Relaxed structures: MgZn3O4

The amount of Ni in MgZn3O4 was varied, by putting it in place of one Zn atom (site 2 of 2) in cells of 32 and 16 atoms. In each cell the atoms and the lattice relaxed.

MgZn3O4 (C2/m), relaxed in r2SCAN (VASP):
{"group": "C2/m", "cell": {"a": 11.03, "b": 6.511, "c": 5.52, "beta": 90.07}, "sites": [["Mg", "4i", 0.0915, 0.5, 0.3231], ["O", "4i", 0.0887, 0.5, 0.683], ["O", "4i", 0.0909, 0, 0.6843], ["O", "8j", 0.1593, 0.2516, 0.1856], ["Zn", "4i", 0.0923, 0, 0.3189], ["Zn", "8j", 0.1582, 0.2512, 0.8215]]}

MgZn3O4 (C2/m), relaxed in PBEsol (VASP):
{"group": "C2/m", "cell": {"a": 11.044, "b": 6.504, "c": 5.526, "beta": 90.26}, "sites": [["Mg", "4i", 0.0913, 0.5, 0.3215], ["O", "4i", 0.0893, 0.5, 0.6824], ["O", "4i", 0.0919, 0, 0.6815], ["O", "8j", 0.1589, 0.2505, 0.1832], ["Zn", "4i", 0.091, 0, 0.3159], ["Zn", "8j", 0.1592, 0.2514, 0.8197]]}

Ni substituting for Zn (site 2 of 2) in MgZn3O4 (C2/m), 8.33% Ni, spin-polarized, relaxed in r2SCAN (VASP):
32
Lattice="0 -6.5482 0 -5.4891 -3.2741 -5.4883 5.4994 3.2741 -5.4986" pbc="T T T"
O -0.962 -6.548 -9.259
Ni 1.037 0 -9.288
O -1.005 -3.274 -9.218
Mg 0.976 -3.274 -9.194
O 1.042 0 -7.287
Zn -0.973 -6.548 -7.243
Mg -1.013 -3.274 -7.232
O 0.974 -3.274 -7.212
Zn -3.743 -8.158 -6.48
Zn -3.743 -4.938 -6.48
O -1.732 -4.918 -6.5
Zn 1.757 -4.908 -6.501
O -1.732 -1.63 -6.5
Zn 1.757 -1.64 -6.501
O 3.768 -1.627 -6.51
O 3.768 1.627 -6.51
O -3.767 -8.138 -4.467
O -3.767 -4.959 -4.467
Zn -1.756 -4.922 -4.49
O 1.744 -4.901 -4.487
Zn -1.756 -1.626 -4.49
O 1.744 -1.647 -4.487
Zn 3.757 -1.633 -4.498
Zn 3.757 1.633 -4.498
O -1.003 -3.274 -3.763
Mg 0.985 -3.274 -3.753
Zn 1.025 0 -3.751
O -0.994 -6.548 -3.738
Mg -1.006 -3.274 -1.775
O 0.978 -3.274 -1.767
Zn -0.985 -6.548 -1.717
O 1.034 0 -1.728

Ni substituting for Zn (site 2 of 2) in MgZn3O4 (C2/m), 8.33% Ni, spin-polarized, relaxed in PBEsol (VASP):
32
Lattice="0 -6.5434 0 -5.4857 -3.2717 -5.4868 5.5024 3.2717 -5.5034" pbc="T T T"
O -0.936 -6.543 -9.261
Ni 1.05 0 -9.293
O -1.001 -3.272 -9.222
Mg 0.984 -3.272 -9.191
O 1.046 0 -7.305
Zn -0.972 -6.543 -7.243
Mg -1.026 -3.272 -7.228
O 0.969 -3.272 -7.204
Zn -3.751 -8.153 -6.471
Zn -3.751 -4.934 -6.471
O -1.742 -4.924 -6.494
Zn 1.759 -4.904 -6.506
O -1.742 -1.62 -6.494
Zn 1.759 -1.639 -6.506
O 3.767 -1.633 -6.515
O 3.767 1.633 -6.515
O -3.765 -8.141 -4.46
O -3.765 -4.946 -4.46
Zn -1.755 -4.916 -4.486
O 1.759 -4.905 -4.496
Zn -1.755 -1.628 -4.486
O 1.759 -1.639 -4.496
Zn 3.771 -1.633 -4.508
Zn 3.771 1.633 -4.508
O -0.993 -3.272 -3.771
Mg 1 -3.272 -3.758
Zn 1.032 0 -3.753
O -0.989 -6.543 -3.74
Mg -1.013 -3.272 -1.778
O 0.977 -3.272 -1.763
Zn -0.983 -6.543 -1.723
O 1.035 0 -1.735

Ni substituting for Zn (site 2 of 2) in MgZn3O4 (C2/m), 16.7% Ni, spin-polarized, relaxed in r2SCAN (VASP):
16
Lattice="-0.002 0 5.469 5.4676 -3.2932 -0.002 5.4676 3.2932 -0.002" pbc="T T T"
Zn 3.74 -1.664 0.988
O 7.193 -1.598 1.026
O 7.193 1.598 1.026
Zn 3.74 1.664 0.988
Ni 1.065 0 1.717
O 4.441 0 1.73
O 10.001 0 1.71
Mg 6.424 0 1.769
O 1.042 0 3.718
Mg 4.425 0 3.717
O 6.41 0 3.748
Zn 9.961 0 3.723
O 3.731 -1.655 4.449
O 3.731 1.655 4.449
Zn 7.186 -1.624 4.482
Zn 7.186 1.624 4.482

Ni substituting for Zn (site 2 of 2) in MgZn3O4 (C2/m), 16.7% Ni, spin-polarized, relaxed in PBEsol (VASP):
16
Lattice="-0.004 0 5.4655 5.4646 -3.2907 -0.004 5.4646 3.2907 -0.004" pbc="T T T"
Zn 3.733 -1.66 0.998
O 7.186 -1.607 1.017
O 7.186 1.607 1.017
Zn 3.733 1.66 0.998
Ni 1.062 0 1.698
O 4.437 0 1.729
O 10.002 0 1.71
Mg 6.421 0 1.761
O 1.048 0 3.686
Mg 4.414 0 3.722
O 6.405 0 3.748
Zn 9.96 0 3.724
O 3.725 -1.663 4.456
Zn 7.182 -1.625 4.47
Zn 7.182 1.625 4.47
O 3.725 1.663 4.456
